Relaxed structures: SrBi2TiO6

In SrBi2TiO6, one Bi atom in 6 (6-fold site) was replaced by Ge or Sb. All runs used one cell of 30 atoms, in which the atoms and the lattice relaxed.

SrBi2TiO6 (R3), relaxed in r2SCAN+D3(BJ):
{"group": "R3", "cell": {"a": 5.891, "c": 14.614}, "sites": [["Bi", "3a", 0, 0, 0.2788], ["Bi", "3a", 0, 0, 0.7754], ["O", "9b", 0.0063, 0.7468, 0.3886], ["O", "9b", 0.0167, 0.4193, 0.2151], ["Sr", "3a", 0, 0, 0.0028], ["Ti", "3a", 0, 0, 0.4919]]}

Ge substituting for Bi (6-fold site) in SrBi2TiO6 (R3), 1 in 6, spin-polarized, relaxed in HSE06:
30
Lattice="-5.7765 0 0 2.8882 -5.0026 0 0 0 14.9938" pbc="T T T"
O -2.191 -3.041 0.955
O -4.427 -1.585 0.955
O -2.047 -0.376 0.955
Bi 0 -3.335 1.683
Ti -2.888 -1.668 2.395
O -3.981 -2.94 3.273
O -1.24 -1.978 3.273
O -3.444 -0.085 3.273
Bi 0 0 4.178
Sr 0 -3.335 5.001
O -2.155 -3.71 5.899
O -5.023 -1.282 5.899
O -1.486 -0.011 5.899
Bi -2.888 -1.668 6.697
Ti 0 0 7.308
O -3.526 -3.406 8.201
O -1.064 -1.35 8.201
O -4.075 -0.246 8.201
Bi 0 -3.335 9.057
Sr -2.888 -1.668 10.236
O 1.185 -4.526 10.74
O -1.624 -3.766 10.74
O 0.439 -1.713 10.74
Ge 0 0 11.328
Ti 0 -3.335 12.431
O -0.873 -4.708 13.195
O 1.626 -3.405 13.195
O -0.753 -1.892 13.195
Bi -2.888 -1.668 14.313
Sr 0 0 14.691

Ge substituting for Bi (6-fold site) in SrBi2TiO6 (R3), 1 in 6, spin-polarized, relaxed in PBEsol:
30
Lattice="-5.759 0 0 2.8795 -4.9875 0 0 0 14.8877" pbc="T T T"
O -2.176 -3.029 0.924
O -4.414 -1.588 0.924
O -2.048 -0.37 0.924
Bi 0 -3.325 1.645
Ti -2.88 -1.662 2.357
O -3.958 -2.95 3.246
O -1.225 -1.953 3.246
O -3.455 -0.084 3.246
Bi 0 0 4.127
Sr 0 -3.325 4.959
O 1.389 -4.979 5.878
O -2.127 -3.701 5.878
O 0.738 -1.295 5.878
Bi -2.88 -1.662 6.645
Ti 0 0 7.289
O -3.491 -3.384 8.186
O -1.083 -1.331 8.186
O -4.065 -0.273 8.186
Bi 0 -3.325 8.977
Sr -2.88 -1.662 10.144
O 1.148 -4.51 10.696
O -1.6 -3.726 10.696
O 0.453 -1.738 10.696
Ge 0 0 11.331
Ti 0 -3.325 12.275
O -0.917 -4.695 13.073
O 1.645 -3.434 13.073
O -0.728 -1.846 13.073
Bi -2.88 -1.662 14.132
Sr 0 0 14.615

Ge substituting for Bi (6-fold site) in SrBi2TiO6 (R3), 1 in 6, spin-polarized, relaxed in r2SCAN:
30
Lattice="-5.7897 0 0 2.8948 -5.014 0 0 0 14.9393" pbc="T T T"
O -2.203 -3.057 0.959
O -4.441 -1.577 0.959
O -2.041 -0.38 0.959
Bi 0 -3.343 1.661
Ti -2.895 -1.671 2.391
O -3.992 -2.952 3.276
O -1.237 -1.981 3.276
O -3.455 -0.081 3.276
Bi 0 0 4.132
Sr 0 -3.343 4.993
O -2.157 -3.721 5.884
O -5.039 -1.286 5.884
O -1.489 -0.007 5.884
Bi -2.895 -1.671 6.653
Ti 0 0 7.291
O -3.52 -3.403 8.192
O -1.082 -1.347 8.192
O -4.082 -0.264 8.192
Bi 0 -3.343 8.991
Sr -2.895 -1.671 10.199
O 1.189 -4.525 10.703
O -1.618 -3.781 10.703
O 0.429 -1.722 10.703
Ge 0 0 11.278
Ti 0 -3.343 12.358
O -0.869 -4.727 13.144
O 1.634 -3.403 13.144
O -0.765 -1.898 13.144
Bi -2.895 -1.671 14.236
Sr 0 0 14.629

Ge substituting for Bi (6-fold site) in SrBi2TiO6 (R3), 1 in 6, spin-polarized, relaxed in r2SCAN+D3(BJ):
30
Lattice="-5.7734 0 0 2.8867 -4.9999 0 0 0 14.824" pbc="T T T"
O -2.206 -3.054 0.956
O -4.429 -1.562 0.956
O -2.025 -0.383 0.956
Bi 0 -3.333 1.643
Ti -2.887 -1.667 2.373
O -3.987 -2.943 3.258
O -1.231 -1.981 3.258
O -3.442 -0.075 3.258
Bi 0 0 4.083
Sr 0 -3.333 4.966
O -2.148 -3.714 5.84
O -5.029 -1.282 5.84
O -1.483 -0.003 5.84
Bi -2.887 -1.667 6.594
Ti 0 0 7.24
O -3.501 -3.386 8.139
O -1.091 -1.339 8.139
O -4.068 -0.275 8.139
Bi 0 -3.333 8.905
Sr -2.887 -1.667 10.127
O 1.181 -4.508 10.619
O -1.608 -3.769 10.619
O 0.426 -1.723 10.619
Ge 0 0 11.196
Ti 0 -3.333 12.245
O -0.867 -4.718 13.037
O 1.633 -3.391 13.037
O -0.766 -1.89 13.037
Bi -2.887 -1.667 14.111
Sr 0 0 14.514

Sb substituting for Bi (6-fold site) in SrBi2TiO6 (R3), 1 in 6, relaxed in HSE06:
30
Lattice="-5.8451 0 0 2.9226 -5.062 0 0 0 14.9663" pbc="T T T"
O -2.198 -3.036 0.906
O -4.453 -1.64 0.906
O -2.116 -0.386 0.906
Bi 0 -3.375 1.699
Ti -2.923 -1.687 2.397
O -4.059 -2.933 3.235
O -1.276 -2.049 3.235
O -3.433 -0.08 3.235
Bi 0 0 4.242
Sr 0 -3.375 5.002
O -2.175 -3.763 5.86
O -5.094 -1.297 5.86
O -1.499 -0.002 5.86
Bi -2.923 -1.687 6.667
Ti 0 0 7.339
O -3.458 -3.442 8.18
O -1.136 -1.274 8.18
O -4.174 -0.347 8.18
Bi 0 -3.375 9.12
Sr -2.923 -1.687 10.064
O 1.018 -4.594 10.7
O -1.565 -3.647 10.7
O 0.547 -1.883 10.7
Sb 0 0 11.545
Ti 0 -3.375 12.378
O -0.964 -4.703 13.161
O 1.633 -3.546 13.161
O -0.668 -1.875 13.161
Bi -2.923 -1.687 14.285
Sr 0 0 14.831

Sb substituting for Bi (6-fold site) in SrBi2TiO6 (R3), 1 in 6, relaxed in PBEsol:
30
Lattice="-5.835 0 0 2.9175 -5.0532 0 0 0 14.7868" pbc="T T T"
O -2.163 -3.01 0.863
O -4.443 -1.675 0.863
O -2.146 -0.368 0.863
Bi 0 -3.369 1.632
Ti -2.917 -1.684 2.348
O -4.022 -2.962 3.199
O -1.259 -2.002 3.199
O -3.471 -0.089 3.199
Bi 0 0 4.136
Sr 0 -3.369 4.941
O -2.169 -3.747 5.796
O -5.078 -1.302 5.796
O -1.506 -0.005 5.796
Bi -2.917 -1.684 6.57
Ti 0 0 7.269
O -3.471 -3.441 8.12
O -1.12 -1.286 8.12
O -4.162 -0.327 8.12
Bi 0 -3.369 8.978
Sr -2.917 -1.684 9.947
O 0.938 -4.608 10.629
O -1.542 -3.561 10.629
O 0.604 -1.937 10.629
Sb 0 0 11.449
Ti 0 -3.369 12.172
O -1.023 -4.692 13.002
O 1.657 -3.593 13.002
O -0.635 -1.821 13.002
Bi -2.917 -1.684 14.006
Sr 0 0 14.709

Sb substituting for Bi (6-fold site) in SrBi2TiO6 (R3), 1 in 6, relaxed in r2SCAN:
30
Lattice="-5.8593 0 0 2.9296 -5.0743 0 0 0 14.873" pbc="T T T"
O -2.199 -3.047 0.908
O -4.469 -1.646 0.908
O -2.121 -0.381 0.908
Bi 0 -3.383 1.66
Ti -2.93 -1.691 2.391
O -4.058 -2.954 3.24
O -1.273 -2.037 3.24
O -3.459 -0.084 3.24
Bi 0 0 4.169
Sr 0 -3.383 4.983
O -2.185 -3.771 5.829
O -5.102 -1.297 5.829
O -1.501 -0.007 5.829
Bi -2.93 -1.691 6.6
Ti 0 0 7.297
O -3.48 -3.448 8.15
O -1.133 -1.29 8.15
O -4.175 -0.336 8.15
Bi 0 -3.383 9.002
Sr -2.93 -1.691 10.02
O 1.028 -4.594 10.63
O -1.563 -3.668 10.63
O 0.535 -1.887 10.63
Sb 0 0 11.442
Ti 0 -3.383 12.287
O -0.943 -4.731 13.094
O 1.639 -3.525 13.094
O -0.696 -1.892 13.094
Bi -2.93 -1.691 14.157
Sr 0 0 14.725

Sb substituting for Bi (6-fold site) in SrBi2TiO6 (R3), 1 in 6, relaxed in r2SCAN+D3(BJ):
30
Lattice="-5.8445 0 0 2.9222 -5.0615 0 0 0 14.72" pbc="T T T"
O -2.201 -3.043 0.907
O -4.457 -1.634 0.907
O -2.109 -0.385 0.907
Bi 0 -3.374 1.637
Ti -2.922 -1.687 2.37
O -4.049 -2.951 3.221
O -1.264 -2.031 3.221
O -3.454 -0.079 3.221
Bi 0 0 4.094
Sr 0 -3.374 4.951
O -2.184 -3.763 5.766
O -5.089 -1.289 5.766
O -1.494 -0.01 5.766
Bi -2.922 -1.687 6.517
Ti 0 0 7.22
O -3.474 -3.435 8.075
O -1.133 -1.291 8.075
O -4.16 -0.336 8.075
Bi 0 -3.374 8.877
Sr -2.922 -1.687 9.931
O 1.025 -4.577 10.517
O -1.554 -3.661 10.517
O 0.529 -1.885 10.517
Sb 0 0 11.317
Ti 0 -3.374 12.149
O -0.935 -4.723 12.963
O 1.636 -3.51 12.963
O -0.701 -1.89 12.963
Bi -2.922 -1.687 13.992
Sr 0 0 14.575
